Relaxed structures: LiTaO3

In LiTaO3, one O atom in 18 (next to 2 Li and 1 Ta) was replaced by N, F or Br. All runs used one cell of 30 atoms, in which the atoms and the lattice relaxed.

N substituting for O (next to 2 Li and 1 Ta) in LiTaO3 (Cmcm), 1 in 18, spin-polarized, relaxed in PBEsol (VASP):
30
Lattice="0 -7.5609 0 -3.2983 3.7804 -5.6393 6.5904 0 -5.6357" pbc="T T T"
Li 3.288 0.016 -11.266
Ta 3.286 -4.378 -9.857
O 3.281 1.388 -9.846
O 2.036 -3.767 -8.453
O 4.546 -3.776 -8.453
O 1.253 -0.017 -8.462
Li 3.291 0.003 -8.451
Ta -0.007 0.588 -7.061
O -0.005 2.383 -7.092
Ta 3.294 -3.174 -7.046
O 3.294 -1.378 -7.046
Li -0.002 -3.836 -5.664
O -2.043 -3.797 -5.63
O 2.041 -3.776 -5.64
O 4.551 -3.767 -5.64
O -1.264 0.031 -5.64
O 1.257 0.023 -5.646
Li 3.296 0.003 -5.642
O 5.334 -0.017 -5.631
O 3.306 -6.173 -4.247
Ta 3.301 -4.378 -4.236
N -0.002 -2.427 -4.229
Ta -0.002 -0.548 -4.229
Li 3.299 -7.545 -2.827
Li -0.001 -3.836 -2.793
O 2.039 -3.797 -2.827
O -1.26 0.023 -2.811
O 1.261 0.031 -2.817
O 0.002 -5.178 -1.365
Ta 0.004 0.588 -1.396

F substituting for O (next to 2 Li and 1 Ta) in LiTaO3 (Cmcm), 1 in 18, spin-polarized, relaxed in PBEsol (VASP):
30
Lattice="0 -7.6036 0 -3.273 3.8018 -5.626 6.546 0 -5.6258" pbc="T T T"
Ta 3.306 -4.385 -9.847
O 3.293 1.422 -9.822
Li 0.035 -3.795 -8.467
O 2.041 -3.778 -8.45
O 4.554 -3.748 -8.435
O 1.228 -0.018 -8.444
Li 3.238 0.013 -8.431
O 0.022 2.391 -7.084
Ta 3.273 -3.172 -7.032
O 3.273 -1.38 -7.032
Ta -0.013 0.598 -7.024
Li 0.005 -3.929 -5.674
O -1.981 -3.782 -5.622
O 4.505 -3.778 -5.615
Li 6.511 -3.795 -5.598
O 1.992 -3.748 -5.63
O 1.277 -0.055 -5.645
O -1.294 -0.047 -5.632
Li 3.308 0.013 -5.634
O 5.318 -0.018 -5.621
O 3.253 -6.182 -4.243
Ta 3.24 -4.385 -4.218
F 0 -2.408 -4.219
Ta 0 -0.435 -4.219
Li -0.005 -3.929 -2.765
O 1.981 -3.782 -2.816
O -1.277 -0.055 -2.794
O 1.294 -0.047 -2.807
O -0.022 -5.213 -1.355
Ta 0.013 0.598 -1.415

Br substituting for O (next to 2 Li and 1 Ta) in LiTaO3 (Cmcm), 1 in 18, spin-polarized, relaxed in PBEsol (VASP):
30
Lattice="0 -8.0098 0 -3.2916 4.0049 -5.6722 6.3971 0 -5.5657" pbc="T T T"
Li 3.053 0.102 -11.111
Ta 3.161 3.255 -9.761
O 3.015 1.472 -9.673
O 1.927 -3.94 -8.456
O 1.111 -0.161 -8.514
Li 3.092 -0.062 -8.357
O 4.411 -4.187 -8.322
O -0.143 2.417 -7.522
Ta -0.125 0.648 -7.222
Ta 3.152 -3.402 -7.01
O 3.152 -1.592 -7.01
Li -0.053 -4.577 -5.851
O 1.189 0.357 -5.754
O 1.893 -4.187 -5.699
Li 3.212 -0.062 -5.664
O -1.356 0.401 -5.678
O -1.992 -4.215 -5.646
O 4.377 -3.94 -5.565
O 5.193 -0.161 -5.506
O 3.289 -6.538 -4.348
Ta 3.143 -4.755 -4.259
Br -0.047 -2.302 -4.228
Ta -0.047 0.249 -4.228
Li 3.251 -7.908 -2.909
O 1.899 -4.215 -2.809
O 1.263 0.401 -2.777
O -1.282 0.357 -2.701
Li -0.04 -4.577 -2.604
Ta 0.032 -7.362 -1.234
O 0.049 -5.593 -0.933
